Relaxed structures from a DFT study of interstitial O in Si3N4 (P31c)

They can include metastable forms and reference structures, such as a clean host or a free molecule. Learned potentials proposed many of the starting structures, and made any amorphous part.

A periodic cell (N48OSi36), relaxed in DD-RSH-CAM:
85
Lattice="3.8763 -6.7139 5.6197 -7.7525 0 5.6197 -3.8763 -6.7139 -5.6197" pbc="T T T"
N -3.886 -6.73 -3.99
N -2.695 -8.87 -2.61
N -6.332 -6.683 -2.614
N -2.629 -4.62 -2.622
N -1.693 -11.124 -1.282
N -5.042 -9.342 -1.281
N -8.793 -6.422 -1.284
N -1.02 -6.402 -1.276
N -5.562 -4.415 -1.284
N -1.159 -2.65 -1.277
Si -3.567 -8.426 -1.178
N -3.872 -6.723 -1.185
Si -5.506 -6.151 -1.182
Si -2.567 -5.598 -1.184
Si -1.34 -9.999 -0.005
Si -6.194 -9.599 -0.005
Si -7.976 -7.254 -0.001
Si -0.223 -7.281 0.004
Si -5.254 -3.29 -0.002
Si -2.317 -2.9 0.006
N -2.612 -8.823 0.195
N -6.303 -6.819 0.178
N -2.683 -4.587 0.2
O -7.756 -4.487 1.024
N -1.177 -10.818 1.53
N -5.566 -9.048 1.529
N -8.786 -7.054 1.539
N -1.032 -7.025 1.529
N -5.021 -4.092 1.538
N -1.691 -2.328 1.531
Si 0.289 -11.743 1.62
Si -10.327 -7.854 1.63
Si -2.562 -7.848 1.628
Si -5.498 -7.316 1.619
N -3.876 -6.724 1.63
Si -3.558 -5.027 1.63
Si -1.64 -0.592 1.628
N -3.883 -11.2 2.52
N -7.76 -4.486 2.467
N -0.006 -4.486 2.513
Si -4.106 -12.883 2.811
Si -2.314 -10.552 2.812
Si -5.226 -10.164 2.812
Si -7.986 -6.231 2.812
Si -0.233 -6.168 2.811
Si -6.135 -3.81 2.811
Si 1.563 -3.84 2.809
Si -1.349 -3.451 2.811
Si -9.158 -3.417 2.812
N -6.497 -11.337 3.007
N -2.693 -8.865 3.005
N -6.332 -6.689 2.996
N 1.417 -6.678 3.01
N -2.618 -4.622 3.01
N -6.565 -2.149 2.997
N -5.044 -9.334 4.337
N -1.035 -6.421 4.34
N -5.592 -4.406 4.343
Si -6.449 -12.319 4.438
Si -3.569 -8.418 4.436
N -3.888 -6.715 4.436
Si -5.516 -6.147 4.434
Si 2.239 -6.145 4.442
Si -2.565 -5.6 4.441
Si -7.442 -1.713 4.435
N -7.747 -8.96 5.325
N -0.01 -8.975 5.325
N -3.891 -2.239 5.325
Si -6.172 -9.628 5.62
Si -0.236 -7.29 5.616
Si -5.23 -3.277 5.625
N -6.628 -11.296 5.798
N -2.592 -8.773 5.797
N -6.332 -6.753 5.819
N 1.418 -6.773 5.814
N -2.699 -4.576 5.815
N -6.509 -2.117 5.819
N -1.03 -7.021 7.15
N -5.046 -4.106 7.149
N -5.593 -9.025 7.16
Si -2.563 -7.829 7.24
N -3.886 -6.718 7.249
Si -3.568 -5.018 7.249
Si -5.516 -7.291 7.25
N -3.887 -6.733 10.055

A periodic cell (N48OSi36, charge -2), relaxed in DD-RSH-CAM:
85
Lattice="3.8763 -6.7139 5.6197 -7.7525 0 5.6197 -3.8763 -6.7139 -5.6197" pbc="T T T"
N -3.892 -6.707 -3.977
N -2.684 -8.823 -2.605
N -6.366 -6.704 -2.566
N -2.624 -4.601 -2.614
N -9.018 -6.63 -1.397
N -1.723 -11.097 -1.28
N -5.006 -9.358 -1.285
N -1.053 -6.406 -1.277
N -5.373 -4.342 -1.332
N -1.183 -2.613 -1.27
Si -3.598 -8.355 -1.181
N -3.938 -6.669 -1.154
Si -2.622 -5.589 -1.18
Si -5.727 -6.09 -1.011
O -7.199 -5.559 -0.316
Si -1.373 -9.975 -0.002
Si -6.188 -9.329 0.031
Si -0.242 -7.262 -0.004
Si -7.893 -7.078 -0.042
Si -5.21 -3.263 -0.016
Si -2.313 -2.876 0.019
N -2.624 -8.789 0.199
N -6.065 -7.394 0.166
N -2.686 -4.562 0.214
N -1.184 -10.807 1.517
N -8.779 -6.985 1.516
N -1.026 -7.016 1.539
N -5.05 -4.102 1.525
N -1.695 -2.303 1.543
Si 0.295 -11.726 1.637
Si -10.303 -7.814 1.619
Si -2.553 -7.839 1.649
Si -3.569 -5.017 1.641
N -5.513 -9.135 1.666
Si -5.439 -7.426 1.726
N -3.85 -6.719 1.705
Si -1.654 -0.564 1.681
N -7.768 -4.476 2.547
N -0.01 -4.465 2.492
N -3.863 -11.233 2.613
Si -2.286 -10.556 2.848
Si -7.991 -6.163 2.806
Si -0.246 -6.138 2.816
Si -6.201 -3.829 2.805
Si 1.55 -3.796 2.804
Si -9.107 -3.437 2.825
Si -1.352 -3.428 2.826
Si -4.144 -12.918 2.87
Si -5.214 -10.229 2.898
N -6.542 -11.324 3.038
N -2.684 -8.86 3.026
N -6.325 -6.67 3.008
N 1.393 -6.67 3.021
N -2.623 -4.597 3.011
N -6.614 -2.152 2.996
N -5.581 -4.387 4.342
Si -6.499 -12.353 4.425
N -5.035 -9.332 4.391
N -1.043 -6.377 4.353
Si -5.512 -6.117 4.448
Si -3.562 -8.404 4.458
N -3.88 -6.694 4.471
Si 2.194 -6.121 4.461
Si -2.576 -5.523 4.482
Si -7.457 -1.69 4.45
N -7.761 -8.951 5.332
N -3.949 -2.173 5.316
N 0.004 -8.918 5.353
Si -6.192 -9.615 5.638
Si -0.243 -7.24 5.638
Si -5.229 -3.232 5.614
N -6.583 -11.302 5.814
N -2.611 -8.803 5.828
N -6.343 -6.744 5.825
N -2.717 -4.472 5.817
N -6.553 -2.118 5.84
N 1.397 -6.721 5.856
N -1.055 -6.994 7.144
N -5.064 -4.076 7.15
N -5.581 -9.021 7.168
Si -3.566 -4.962 7.231
Si -2.574 -7.816 7.263
Si -5.519 -7.277 7.262
N -3.892 -6.687 7.26
N -3.96 -6.72 10.079

A periodic cell (N48OSi36, charge +2), relaxed in DD-RSH-CAM:
85
Lattice="3.8763 -6.7139 5.6197 -7.7525 0 5.6197 -3.8763 -6.7139 -5.6197" pbc="T T T"
N -3.878 -6.71 -4.002
N -2.701 -8.866 -2.631
N -6.324 -6.676 -2.608
N -2.649 -4.575 -2.632
N -1.781 -11.183 -1.294
N -5.035 -9.351 -1.288
N -8.773 -6.397 -1.279
N -1.048 -6.336 -1.301
N -1.167 -2.611 -1.278
Si -3.591 -8.407 -1.23
N -3.877 -6.716 -1.186
Si -5.514 -6.149 -1.17
Si -2.604 -5.555 -1.201
N -5.559 -4.412 -1.247
Si -6.188 -9.599 -0.007
Si -7.979 -7.269 -0.003
Si -0.25 -6.994 0.028
Si -5.211 -3.277 0.022
Si -2.308 -2.886 0.004
Si -1.906 -10.359 0.13
N -2.631 -8.859 0.181
N -6.329 -6.762 0.202
N -2.692 -4.572 0.197
N -5.542 -9.036 1.52
N -8.795 -6.998 1.52
N -1.028 -7.036 1.527
N -5.036 -4.106 1.539
N -1.686 -2.317 1.528
Si 0.319 -11.737 1.61
N -1.205 -10.849 1.555
Si -2.564 -7.851 1.638
Si -10.314 -7.833 1.615
Si -5.502 -7.302 1.621
N -3.866 -6.732 1.62
Si -3.566 -5.021 1.629
Si -1.631 -0.589 1.637
N -3.854 -11.198 2.47
N -7.761 -4.46 2.494
N -0.021 -4.499 2.481
Si -4.097 -12.886 2.804
Si -5.214 -10.179 2.773
Si -0.234 -6.17 2.833
Si -7.971 -6.141 2.774
Si -6.182 -3.82 2.802
Si 1.533 -3.833 2.756
Si -1.363 -3.451 2.794
Si -9.1 -3.433 2.826
Si -2.316 -10.555 2.889
N -6.478 -11.348 2.986
N -2.64 -8.861 3.012
N -6.322 -6.668 2.999
N 1.405 -6.719 2.992
N -2.619 -4.627 3.004
N -6.561 -2.141 3.01
O -7.689 -8.864 3.854
N -4.949 -9.384 4.318
N -1.031 -6.417 4.346
N -5.565 -4.392 4.333
Si -6.436 -12.318 4.411
Si -3.513 -8.404 4.438
N -3.871 -6.719 4.433
Si 2.239 -6.232 4.415
Si -5.481 -6.11 4.405
Si -2.559 -5.589 4.441
Si -7.432 -1.713 4.441
N -7.468 -8.674 5.004
N 0.001 -8.955 5.324
N -3.878 -2.237 5.328
Si -5.973 -9.679 5.633
Si -0.235 -7.28 5.627
Si -5.219 -3.274 5.614
N -6.597 -11.253 5.782
N -2.605 -8.817 5.827
N 1.419 -6.752 5.825
N -6.323 -6.715 5.807
N -2.686 -4.571 5.814
N -6.493 -2.11 5.819
N -5.57 -9.027 7.144
N -5.045 -4.113 7.148
Si -5.497 -7.289 7.242
N -1.029 -7.018 7.152
N -3.879 -6.721 7.243
Si -3.562 -5.021 7.236
Si -2.555 -7.836 7.257
N -3.874 -6.723 10.051

A periodic cell (N48OSi36, charge -1, net moment 1 μB), relaxed in HSE06:
85
Lattice="3.8763 -6.7139 5.6197 -7.7525 0 5.6197 -3.8763 -6.7139 -5.6197" pbc="T T T"
N -3.939 -6.72 -4.005
N -2.718 -8.854 -2.65
N -6.351 -6.709 -2.612
N -2.651 -4.614 -2.617
N -1.682 -11.122 -1.303
N -5.047 -9.335 -1.308
N -8.791 -6.427 -1.33
N -1.027 -6.42 -1.279
N -5.572 -4.419 -1.303
N -1.166 -2.654 -1.315
Si -3.566 -8.421 -1.201
N -3.885 -6.724 -1.192
Si -5.519 -6.154 -1.185
Si -2.548 -5.611 -1.201
Si -1.335 -9.997 -0.022
Si -6.176 -9.588 -0.008
Si -8.005 -7.25 -0.012
Si -0.217 -7.267 -0.018
Si -5.222 -3.303 -0.018
Si -2.308 -2.913 -0.038
N -2.615 -8.836 0.174
N -6.342 -6.748 0.205
N -2.678 -4.593 0.187
N -9.006 -6.807 1.348
N -1.167 -10.824 1.507
N -5.457 -9.045 1.482
N -1.018 -7.033 1.519
N -5.028 -4.113 1.511
N -1.705 -2.33 1.499
Si 0.309 -11.745 1.614
Si -2.554 -7.85 1.605
Si -10.375 -7.828 1.579
Si -5.51 -7.306 1.645
N -3.859 -6.734 1.602
Si -3.559 -5.036 1.616
Si -1.668 -0.595 1.618
N -3.875 -11.209 2.479
O -7.758 -8.091 2.47
N -7.76 -4.6 2.508
N 0.006 -4.484 2.485
Si -4.111 -12.891 2.776
Si -2.305 -10.556 2.785
Si -5.216 -10.159 2.778
Si -7.927 -6.419 2.775
Si -0.213 -6.171 2.785
Si -6.201 -3.933 2.798
Si 1.579 -3.822 2.783
Si -9.069 -3.519 2.777
Si -1.346 -3.446 2.782
N -6.494 -11.328 2.994
N -2.666 -8.867 2.995
N 1.429 -6.707 3
N -6.148 -6.506 3.006
N -2.615 -4.618 2.999
N -6.572 -2.209 2.982
N -5.029 -9.341 4.316
N -1.013 -6.412 4.318
Si -6.44 -12.322 4.422
Si -3.55 -8.425 4.424
Si 2.248 -6.149 4.425
Si -2.537 -5.589 4.436
N -5.528 -4.377 4.358
Si -7.446 -1.742 4.406
N -3.827 -6.721 4.47
Si -5.442 -6.098 4.475
N -7.741 -8.956 5.332
N -0.004 -8.973 5.28
N -3.878 -2.224 5.321
Si -6.173 -9.611 5.599
Si -0.231 -7.291 5.588
Si -5.22 -3.262 5.622
N -6.579 -11.293 5.792
N -2.617 -8.85 5.805
N -6.308 -6.763 5.817
N 1.407 -6.755 5.802
N -2.665 -4.569 5.816
N -6.535 -2.144 5.805
N -5.533 -9.066 7.132
N -1.033 -7.048 7.121
N -5.043 -4.128 7.128
Si -2.562 -7.88 7.242
Si -5.492 -7.327 7.244
Si -3.56 -5.025 7.237
N -3.864 -6.735 7.253
N -3.877 -6.742 10.046

A periodic cell (N48OSi36, charge -1, net moment 1 μB), relaxed in DD-RSH-CAM:
85
Lattice="3.8763 -6.7139 5.6197 -7.7525 0 5.6197 -3.8763 -6.7139 -5.6197" pbc="T T T"
N -3.938 -6.72 -4.01
N -2.725 -8.854 -2.656
N -6.345 -6.698 -2.618
N -2.646 -4.623 -2.624
N -1.682 -11.119 -1.303
N -5.048 -9.335 -1.305
N -8.79 -6.426 -1.331
N -1.028 -6.424 -1.271
N -5.574 -4.418 -1.298
N -1.168 -2.654 -1.314
Si -3.567 -8.42 -1.205
N -3.886 -6.723 -1.195
Si -5.52 -6.154 -1.184
Si -2.548 -5.612 -1.204
Si -1.334 -9.995 -0.021
Si -6.178 -9.589 -0.004
Si -8.012 -7.251 -0.013
Si -0.213 -7.271 -0.013
Si -5.222 -3.3 -0.015
Si -2.308 -2.912 -0.035
N -2.609 -8.829 0.168
N -6.343 -6.761 0.203
N -2.687 -4.59 0.18
N -8.995 -6.82 1.352
N -1.17 -10.823 1.508
N -5.464 -9.045 1.487
N -1.016 -7.031 1.521
N -5.031 -4.114 1.512
N -1.704 -2.332 1.503
Si 0.308 -11.746 1.611
Si -2.552 -7.85 1.603
Si -10.37 -7.822 1.574
Si -5.5 -7.305 1.641
N -3.853 -6.731 1.598
Si -3.559 -5.034 1.612
Si -1.664 -0.596 1.615
N -3.873 -11.207 2.492
O -7.745 -8.089 2.516
N -7.758 -4.599 2.52
N 0.006 -4.485 2.499
Si -4.108 -12.889 2.778
Si -2.305 -10.556 2.788
Si -5.215 -10.161 2.78
Si -7.931 -6.416 2.781
Si -0.212 -6.17 2.789
Si -6.203 -3.928 2.799
Si 1.576 -3.819 2.785
Si -9.07 -3.523 2.78
Si -1.345 -3.448 2.786
N -6.488 -11.336 2.985
N -2.675 -8.868 2.989
N 1.433 -6.695 2.994
N -6.15 -6.507 2.996
N -2.608 -4.625 2.991
N -6.583 -2.206 2.976
N -5.03 -9.343 4.317
N -1.012 -6.416 4.321
Si -6.44 -12.322 4.418
Si -3.553 -8.424 4.421
Si 2.249 -6.146 4.423
Si -2.536 -5.592 4.431
N -5.528 -4.377 4.357
Si -7.449 -1.741 4.404
N -3.83 -6.72 4.461
Si -5.446 -6.1 4.465
N -7.74 -8.958 5.344
N -0.003 -8.973 5.295
N -3.88 -2.225 5.341
Si -6.175 -9.614 5.602
Si -0.229 -7.292 5.593
Si -5.223 -3.262 5.622
N -6.59 -11.291 5.784
N -2.613 -8.841 5.797
N -6.302 -6.772 5.808
N 1.412 -6.765 5.796
N -2.676 -4.569 5.807
N -6.53 -2.136 5.798
N -5.534 -9.069 7.134
N -1.032 -7.044 7.124
N -5.045 -4.125 7.131
Si -2.562 -7.877 7.238
Si -5.494 -7.328 7.24
N -3.866 -6.736 7.246
Si -3.562 -5.025 7.233
N -3.877 -6.741 10.041

A periodic cell (N48OSi36, charge -1, net moment 1 μB), relaxed in DD-RSH-CAM:
85
Lattice="3.8763 -6.7139 5.6197 -7.7525 0 5.6197 -3.8763 -6.7139 -5.6197" pbc="T T T"
N -3.899 -6.728 -4.01
N -2.687 -8.874 -2.634
N -6.339 -6.724 -2.633
N -2.608 -4.636 -2.646
N -5.278 -4.485 -1.456
N -1.709 -11.129 -1.306
N -5.045 -9.355 -1.307
N -8.802 -6.43 -1.298
N -1.039 -6.423 -1.299
N -1.208 -2.612 -1.296
Si -3.56 -8.454 -1.196
N -3.853 -6.771 -1.2
Si -5.467 -6.179 -1.237
Si -2.577 -5.606 -1.2
Si -1.355 -10.004 -0.031
Si -6.19 -9.603 -0.023
Si -7.974 -7.259 -0.023
Si -0.237 -7.276 -0.021
Si -5.461 -3.36 -0.03
Si -2.389 -2.901 -0.029
N -2.63 -8.848 0.191
N -6.307 -6.785 0.152
N -2.678 -4.602 0.187
N -1.173 -10.826 1.48
N -5.561 -9.04 1.507
N -8.789 -7.016 1.51
N -1.04 -7.034 1.511
N -5.051 -4.102 1.537
N -1.713 -2.339 1.498
Si 0.299 -11.738 1.61
Si -2.571 -7.856 1.622
Si -10.325 -7.84 1.611
Si -5.51 -7.3 1.604
N -3.882 -6.727 1.613
Si -3.587 -5.014 1.605
Si -1.66 -0.607 1.592
N -3.861 -11.186 2.526
N -7.761 -4.468 2.534
N -0.017 -4.49 2.482
Si -4.09 -12.866 2.812
Si -2.274 -10.562 2.801
Si -5.213 -10.146 2.806
Si -7.99 -6.152 2.793
Si -0.249 -6.172 2.796
Si -6.188 -3.823 2.8
Si 1.552 -3.845 2.781
Si -1.368 -3.457 2.776
Si -9.112 -3.441 2.793
N -6.495 -11.315 2.999
N -2.682 -8.871 3.009
N -6.343 -6.675 2.978
N 1.4 -6.683 2.988
N -2.634 -4.621 2.99
N -6.587 -2.132 2.999
N -5.1 -9.257 4.299
N -1.048 -6.412 4.323
N -5.58 -4.395 4.335
Si -6.447 -12.311 4.424
Si -3.574 -8.417 4.448
N -3.904 -6.704 4.407
Si 2.212 -6.157 4.428
Si -5.522 -6.135 4.412
Si -2.581 -5.6 4.422
Si -7.476 -1.706 4.43
O -3.123 -10.752 5.309
N -7.77 -8.959 5.3
N -0.099 -9.016 5.329
N -3.886 -2.237 5.309
Si -6.194 -9.597 5.592
Si -0.304 -7.337 5.61
Si -5.236 -3.268 5.601
N -6.572 -11.287 5.797
N -2.56 -8.583 5.806
N -6.344 -6.751 5.798
N 1.378 -6.802 5.784
N -2.7 -4.572 5.803
N -6.516 -2.109 5.803
N -5.573 -9.028 7.128
N -5.049 -4.084 7.132
Si -5.52 -7.288 7.231
N -1.028 -6.977 7.169
Si -3.574 -4.993 7.242
Si -2.562 -7.767 7.275
N -3.905 -6.677 7.273
N -3.9 -6.714 10.057

A periodic cell (N48OSi36, charge +1, atomic moments summing to 0.8 μB), relaxed in r2SCAN:
85
Lattice="3.8763 -6.7139 5.6197 -7.7525 0 5.6197 -3.8763 -6.7139 -5.6197" pbc="T T T"
N -3.885 -6.719 -3.988
N -2.666 -8.849 -2.599
N -6.333 -6.7 -2.605
N -2.637 -4.611 -2.623
N -1.692 -11.117 -1.286
N -5.038 -9.337 -1.288
N -8.79 -6.421 -1.296
N -1.005 -6.365 -1.286
N -5.55 -4.407 -1.294
N -1.145 -2.66 -1.284
Si -3.566 -8.422 -1.175
N -3.871 -6.718 -1.182
Si -5.505 -6.139 -1.188
Si -2.57 -5.588 -1.185
Si -1.352 -9.989 -0.014
Si -6.183 -9.613 -0.016
Si -7.972 -7.27 -0.03
Si -0.218 -7.262 0.005
Si -5.231 -3.282 -0.02
Si -2.309 -2.898 0.005
N -2.628 -8.827 0.205
N -6.323 -6.759 0.196
N -2.663 -4.586 0.202
O -7.713 -4.433 0.946
N -1.17 -10.802 1.525
N -5.571 -9.039 1.519
N -8.785 -7.028 1.515
N -1.032 -7.016 1.522
N -5 -4.084 1.527
N -1.687 -2.323 1.524
Si 0.287 -11.732 1.61
Si -10.332 -7.845 1.632
Si -2.557 -7.845 1.631
Si -5.494 -7.312 1.614
N -3.875 -6.721 1.632
Si -3.54 -5.029 1.63
Si -1.638 -0.588 1.63
N -7.724 -4.432 2.34
N -3.879 -11.194 2.489
N 0.001 -4.479 2.487
Si -4.099 -12.879 2.796
Si -2.311 -10.54 2.803
Si -5.23 -10.162 2.798
Si -7.975 -6.283 2.814
Si -0.223 -6.164 2.803
Si -6.054 -3.773 2.829
Si 1.57 -3.827 2.806
Si -9.206 -3.386 2.812
Si -1.349 -3.448 2.804
N -6.507 -11.322 3.011
N -2.668 -8.851 3.02
N -6.327 -6.695 3.002
N 1.42 -6.698 3.019
N -2.627 -4.61 3.019
N -6.532 -2.134 3.015
N -5.052 -9.326 4.325
N -1.028 -6.416 4.333
Si -6.444 -12.314 4.432
Si -3.573 -8.422 4.434
N -3.881 -6.717 4.441
Si -5.506 -6.145 4.443
Si 2.244 -6.135 4.442
Si -2.556 -5.6 4.444
N -5.591 -4.403 4.351
Si -7.435 -1.706 4.443
N 0 -8.961 5.29
N -7.76 -8.941 5.286
N -3.883 -2.245 5.292
Si -6.195 -9.617 5.593
Si -0.216 -7.271 5.604
Si -5.229 -3.273 5.635
N -6.599 -11.294 5.802
N -2.635 -8.83 5.827
N -6.33 -6.731 5.825
N 1.425 -6.747 5.823
N -2.677 -4.584 5.823
N -6.513 -2.119 5.828
N -5.591 -9.021 7.136
N -1.025 -7.025 7.137
Si -2.556 -7.824 7.243
N -5.037 -4.098 7.15
Si -5.511 -7.281 7.252
N -3.879 -6.718 7.251
Si -3.563 -5.014 7.25
N -3.882 -6.729 10.056

A periodic cell (N48OSi36, charge -1, atomic moments summing to 0.8 μB), relaxed in r2SCAN:
85
Lattice="3.8763 -6.7139 5.6197 -7.7525 0 5.6197 -3.8763 -6.7139 -5.6197" pbc="T T T"
N -3.885 -6.703 -4.002
N -2.668 -8.829 -2.62
N -6.345 -6.69 -2.597
N -2.617 -4.589 -2.634
N -9.01 -6.632 -1.466
N -1.707 -11.097 -1.308
N -5.027 -9.319 -1.299
N -1.015 -6.39 -1.29
N -5.457 -4.38 -1.328
N -1.168 -2.607 -1.305
Si -3.561 -8.391 -1.194
N -3.855 -6.695 -1.206
Si -5.51 -6.118 -1.163
Si -2.554 -5.577 -1.203
O -7.751 -5.333 -0.379
Si -1.35 -9.978 -0.027
Si -6.201 -9.509 -0.015
Si -0.212 -7.253 -0.025
Si -7.924 -7.008 -0.034
Si -5.218 -3.262 -0.035
Si -2.304 -2.875 -0.025
N -2.623 -8.814 0.191
N -6.153 -6.894 0.207
N -2.662 -4.564 0.188
N -1.167 -10.8 1.504
N -5.529 -9.052 1.543
N -8.778 -6.996 1.53
N -1.012 -7.017 1.51
N -5.03 -4.083 1.503
N -1.696 -2.297 1.509
Si 0.309 -11.719 1.611
Si -10.299 -7.813 1.61
Si -2.537 -7.836 1.625
Si -3.554 -5.003 1.614
Si -1.642 -0.561 1.63
Si -5.445 -7.33 1.665
N -3.831 -6.707 1.662
N -3.878 -11.204 2.508
N -7.739 -4.469 2.514
N -0.003 -4.455 2.463
Si -4.126 -12.895 2.795
Si -2.298 -10.547 2.801
Si -5.224 -10.168 2.808
Si -7.961 -6.159 2.795
Si -0.226 -6.14 2.779
Si -6.172 -3.81 2.788
Si 1.569 -3.797 2.773
Si -9.092 -3.433 2.783
Si -1.35 -3.416 2.792
N -6.539 -11.283 2.998
N -2.66 -8.852 3.007
N -6.305 -6.675 3.014
N 1.408 -6.683 2.999
N -2.626 -4.577 2.996
N -6.574 -2.13 2.986
N -5.045 -9.301 4.315
N -1.029 -6.378 4.313
N -5.534 -4.361 4.321
Si -6.501 -12.316 4.389
Si -3.562 -8.403 4.426
N -3.865 -6.693 4.444
Si -5.493 -6.1 4.439
Si 2.209 -6.118 4.431
Si -2.56 -5.552 4.431
Si -7.447 -1.685 4.427
N -7.747 -8.942 5.287
N 0.004 -8.93 5.283
N -3.879 -2.118 5.309
Si -6.175 -9.614 5.588
Si -0.229 -7.247 5.587
Si -5.196 -3.192 5.586
N -6.584 -11.296 5.783
N -2.629 -8.821 5.806
N -6.324 -6.717 5.816
N 1.404 -6.709 5.825
N -2.692 -4.516 5.795
N -6.533 -2.102 5.817
N -5.559 -9.023 7.121
N -1.04 -7.001 7.097
N -5.042 -4.056 7.117
Si -2.564 -7.821 7.23
Si -5.506 -7.282 7.238
N -3.878 -6.689 7.237
Si -3.573 -4.974 7.218
N -3.939 -6.71 10.046
